Relaxed structures: La2BiO2

In La2BiO2, every La atom was replaced by Y, Nd or Sm. Each began in the structure of La2BiO2, and the atoms and the lattice relaxed within its symmetry.

La2BiO2 (I4/mmm), relaxed in PBEsol (VASP):
{"group": "I4/mmm", "cell": {"a": 4.031, "c": 14.047}, "sites": [["Bi", "2a", 0, 0, 0], ["La", "4e", 0, 0, 0.336], ["O", "4d", 0, 0.5, 0.25]]}

La2BiO2 (I4/mmm), relaxed in vdW-DF3-opt1 (Quantum ESPRESSO):
{"group": "I4/mmm", "cell": {"a": 4.05, "c": 14.046}, "sites": [["Bi", "2a", 0, 0, 0], ["La", "4e", 0, 0, 0.3365], ["O", "4d", 0, 0.5, 0.25]]}

La2BiO2 (I4/mmm), relaxed in vdW-DF (SIESTA):
{"group": "I4/mmm", "cell": {"a": 4.161, "c": 14.476}, "sites": [["Bi", "2a", 0, 0, 0], ["La", "4e", 0, 0, 0.335], ["O", "4d", 0, 0.5, 0.25]]}

Y2BiO2 (I4/mmm), relaxed in PBEsol (VASP):
{"group": "I4/mmm", "cell": {"a": 3.836, "c": 13.34}, "sites": [["Bi", "2a", 0, 0, 0], ["O", "4d", 0, 0.5, 0.25], ["Y", "4e", 0, 0, 0.3321]]}

Y2BiO2 (I4/mmm), relaxed in vdW-DF3-opt1 (Quantum ESPRESSO):
{"group": "I4/mmm", "cell": {"a": 3.845, "c": 13.323}, "sites": [["Bi", "2a", 0, 0, 0], ["O", "4d", 0, 0.5, 0.25], ["Y", "4e", 0, 0, 0.3326]]}

Y2BiO2 (I4/mmm), relaxed in vdW-DF (SIESTA):
{"group": "I4/mmm", "cell": {"a": 3.937, "c": 13.712}, "sites": [["Bi", "2a", 0, 0, 0], ["O", "4d", 0, 0.5, 0.25], ["Y", "4e", 0, 0, 0.3312]]}

Nd2BiO2 (I4/mmm), spin-polarized, relaxed in PBEsol (VASP):
{"group": "I4/mmm", "cell": {"a": 3.928, "c": 13.632}, "sites": [["Bi", "2a", 0, 0, 0], ["Nd", "4e", 0, 0, 0.3349], ["O", "4d", 0, 0.5, 0.25]]}

Sm2BiO2 (I4/mmm), spin-polarized, relaxed in PBEsol (VASP):
{"group": "I4/mmm", "cell": {"a": 3.905, "c": 13.79}, "sites": [["Bi", "2a", 0, 0, 0], ["O", "4d", 0, 0.5, 0.25], ["Sm", "4e", 0, 0, 0.332]]}

Sm2BiO2 (I4/mmm), held on the lattice of La2BiO2, spin-polarized, relaxed in PBEsol (VASP):
{"group": "I4/mmm", "cell": {"a": 4.031, "c": 14.047}, "sites": [["Bi", "2a", 0, 0, 0], ["O", "4d", 0, 0.5, 0.25], ["Sm", "4e", 0, 0, 0.327]]}
